Relaxed structures: SnS2

Biaxial strain was applied to SnS2 in the (0001) plane. Positive strain is tensile. The atoms and the rest of the lattice relaxed, so that the only stress is the imposed one.

SnS2 (P63mc), +1.5% biaxial strain in the (0001) plane, relaxed in r2SCAN+D3(BJ) (VASP):
{"group": "P6_3mc", "cell": {"a": 3.713, "c": 11.764}, "sites": [["S", "2a", 0, 0, 0.1226], ["S", "2b", "1/3", "2/3", 0.3774], ["Sn", "2b", "1/3", "2/3", 0]]}

SnS2 (P63mc), +1.5% biaxial strain in the (0001) plane, relaxed in rev-vdW-DF2 (Quantum ESPRESSO):
{"group": "P6_3mc", "cell": {"a": 3.738, "c": 11.619}, "sites": [["S", "2a", 0, 0, 0.1261], ["S", "2b", "1/3", "2/3", 0.374], ["Sn", "2b", "1/3", "2/3", 0.9999]]}

SnS2 (P63mc), +1.5% biaxial strain in the (0001) plane, relaxed in LDA (SIESTA):
{"group": "P6_3mc", "cell": {"a": 3.719, "c": 11.047}, "sites": [["S", "2a", 0, 0, 0.1327], ["S", "2b", "1/3", "2/3", 0.3676], ["Sn", "2b", "1/3", "2/3", 0.9997]]}

SnS2 (P63mc), +3% biaxial strain in the (0001) plane, relaxed in r2SCAN+D3(BJ) (VASP):
{"group": "P6_3mc", "cell": {"a": 3.768, "c": 11.622}, "sites": [["S", "2a", 0, 0, 0.1224], ["S", "2b", "1/3", "2/3", 0.3776], ["Sn", "2b", "1/3", "2/3", 0.9999]]}

SnS2 (P63mc), +3% biaxial strain in the (0001) plane, relaxed in rev-vdW-DF2 (Quantum ESPRESSO):
{"group": "P6_3mc", "cell": {"a": 3.794, "c": 11.456}, "sites": [["S", "2a", 0, 0, 0.1262], ["S", "2b", "1/3", "2/3", 0.3739], ["Sn", "2b", "1/3", "2/3", 0.9998]]}

SnS2 (P63mc), +3% biaxial strain in the (0001) plane, relaxed in LDA (SIESTA):
{"group": "P6_3mc", "cell": {"a": 3.774, "c": 10.869}, "sites": [["S", "2a", 0, 0, 0.1331], ["S", "2b", "1/3", "2/3", 0.3672], ["Sn", "2b", "1/3", "2/3", 0.9996]]}

SnS2 (P63mc), +4.5% biaxial strain in the (0001) plane, relaxed in r2SCAN+D3(BJ) (VASP):
{"group": "P6_3mc", "cell": {"a": 3.823, "c": 11.464}, "sites": [["S", "2a", 0, 0, 0.1224], ["S", "2b", "1/3", "2/3", 0.3777], ["Sn", "2b", "1/3", "2/3", 0.9999]]}

SnS2 (P63mc), +4.5% biaxial strain in the (0001) plane, relaxed in rev-vdW-DF2 (Quantum ESPRESSO):
{"group": "P6_3mc", "cell": {"a": 3.849, "c": 11.281}, "sites": [["S", "2a", 0, 0, 0.1265], ["S", "2b", "1/3", "2/3", 0.3737], ["Sn", "2b", "1/3", "2/3", 0.9998]]}

SnS2 (P63mc), +4.5% biaxial strain in the (0001) plane, relaxed in r2SCAN+rVV10 (VASP):
{"group": "P6_3mc", "cell": {"a": 3.826, "c": 11.46}, "sites": [["S", "2a", 0, 0, 0.1227], ["S", "2b", "1/3", "2/3", 0.3774], ["Sn", "2b", "1/3", "2/3", 0.9999]]}

SnS2 (P63mc), +4.5% biaxial strain in the (0001) plane, relaxed in LDA (SIESTA):
{"group": "P6_3mc", "cell": {"a": 3.829, "c": 10.683}, "sites": [["S", "2a", 0, 0, 0.1336], ["S", "2b", "1/3", "2/3", 0.3668], ["Sn", "2b", "1/3", "2/3", 0.9995]]}

SnS2 (P63mc), +4.5% biaxial strain in the (0001) plane, other dimensions held, relaxed in r2SCAN+D3(BJ) (VASP):
{"group": "P6_3mc", "cell": {"a": 3.823, "c": 11.901}, "sites": [["S", "2a", 0, 0, 0.1183], ["S", "2b", "1/3", "2/3", 0.3817], ["Sn", "2b", "1/3", "2/3", 0]]}

SnS2 (P63mc), +4.5% biaxial strain in the (0001) plane, other dimensions held, relaxed in rev-vdW-DF2 (Quantum ESPRESSO):
{"group": "P6_3mc", "cell": {"a": 3.849, "c": 11.773}, "sites": [["S", "2a", 0, 0, 0.1216], ["S", "2b", "1/3", "2/3", 0.3785], ["Sn", "2b", "1/3", "2/3", 0.9999]]}

SnS2 (P63mc), +4.5% biaxial strain in the (0001) plane, other dimensions held, relaxed in LDA (SIESTA):
{"group": "P6_3mc", "cell": {"a": 3.829, "c": 11.22}, "sites": [["S", "2a", 0, 0, 0.1278], ["S", "2b", "1/3", "2/3", 0.3724], ["Sn", "2b", "1/3", "2/3", 0.9998]]}
